Trigonal La2NiZnSe6 from first principles

This crystal was derived from La2NiZnO6 (R-3) by replacing O by Se.

Quantum ESPRESSO relaxed the cell in PBE, with GBRV 1.5 ultrasoft PBE pseudopotentials, cutoffs of 45 Ry for the orbitals and 360 Ry for the density, and Gaussian smearing of 0.1 eV. That geometry also served for LAK (VASP). A copy was also relaxed with the machine-learned potential PET-OMAD-S.

Computing times, on virtual CPUs of a shared server
Method | k-points | One run
PBE (Quantum ESPRESSO) | 6×6×6 | 3.9 min on 8 CPUs
LAK (VASP) | 6×6×6 | not given
PET-OMAD-S | n/a | under 1 s on 1 CPU
One run is the wall time to compute the 10-atom cell from scratch, at fixed geometry with those k-points, plus any analysis of its bands, orbitals and charges, which differs between methods.

The density of states is a broadened average over interpolated bands, and can be 20% or more from the value at the Fermi level itself. The properties listed below are for a state with no moment on Ni.

Formation energy (eV/atom): PBE gives −1.068
Volume per atom (Å³): PBE gives 23.00, PET-OMAD-S gives 21.76
Bulk modulus (GPa): PET-OMAD-S gives 67
Density of states at E_F (states/eV per atom): PBE gives 0.55, LAK gives 0.46

It has no band gap in PBE, and the states at the Fermi level are mainly Se p and Ni d.

At 0 K, PET-OMAD-S finds no imaginary vibration in a supercell of 80 atoms.

{"space_group": "R-3 (No. 148, hexagonal axes)", "abc_angstrom": [7.401, 7.401, 14.546], "angles": [90, 90, 120], "sites": [["Se", "18f", 0.2508, 0.3171, 0.0835], ["Ni", "3a", 0, 0, 0], ["Zn", "3b", 0, 0, 0.5], ["La", "6c", 0, 0, 0.2482]]}